Magnetic moments of LaCo4In4 (P63/mmc)

The starting structure is that of DyPt4In4 (P63/mmc), with Pt replaced by Co, and Dy replaced by La.

VASP relaxed the atoms and the lattice in PBE, with PBE PAW potentials (Co, In_d, La), a 520 eV cutoff, Gaussian smearing of 0.1 eV and 7×7×2 k-points along the computed cell's own vectors. The spins are collinear and spin–orbit coupling is left out, so no moment has an orbital part. An atom's moment is the part within a sphere round it, so the atoms' moments needn't add up to the cell's. In a test, a search of spin orders like the one below ended with antiparallel spins for three in four known antiferromagnets, and with parallel ones for seven in eight ferromagnets.

Computing times, on virtual CPUs of a shared Intel Xeon server
Method | k-points | Work | Runs | Total CPU time
PBE (VASP) | 7×7×2 | 1 cell of 18 atoms, relaxed | 5 | 8.8 h
A total includes any relaxation, mostly from another method's geometry, and further runs for band edges, spin states, other properties or references, whose cells and meshes can differ.

The PBE formation energy is against the pure elements, each relaxed by the same method, and has no fitted corrections. In a test on known compounds, such values lay typically 0.05 eV per atom from measured enthalpies, and over 0.18 in one case of ten.

The crystal is hexagonal (P63/mmc). Its 18-atom cell in extended XYZ format, in Å:
18
Lattice="4.4091 0 0 -2.2045 3.8184 0 0 0 19.8866" pbc="T T T"
Co 2.205 1.273 17.923
Co 0 2.546 1.963
Co 0 2.546 7.98
Co 2.205 1.273 11.907
Co 2.205 1.273 6.574
Co 0 2.546 13.312
Co 0 2.546 16.518
Co 2.205 1.273 3.369
In 2.205 1.273 9.172
In 0 2.546 10.715
In 0 2.546 19.115
In 2.205 1.273 0.772
In 0 0 17.17
In 0 0 2.717
In 0 0 7.226
In 0 0 12.66
La 2.205 1.273 14.915
La 0 2.546 4.972

Spin moments in μB, in the same order of atoms:
PBE: 0.00 0.00 0.00 0.00 0.00 0.00 0.00 0.00 0.00 0.00 0.00 0.00 0.00 0.00 0.00 0.00 0.00 0.00

Property | Method and value
Net spin moment of the 18-atom cell | PBE gives 0.00 μB
Formation energy | PBE gives 0.049 eV/atom
Volume | PBE gives 18.60 Å³ per atom

In PBE the state given has no atom with a moment of 0.1 μB or more, and no gap or one of under 0.1 eV. Its spins started with sizes of 2.5 μB on Co. The crystal was first relaxed from a start with parallel spins, and two other patterns of signs were then tried at that geometry. The first state is the one given. The nearest other had no atom with a moment of 0.1 μB or more, with a net moment of 0.00 μB for this cell, and lay within 1 meV per atom of Co of it, above or below. So small a difference leaves the true order open. The relaxation kept the symmetry of the atoms and their starting spins. Any distortions of under 0.02 Å were then averaged out.

As the formation energy is positive, the crystal is unstable against its elements in this method.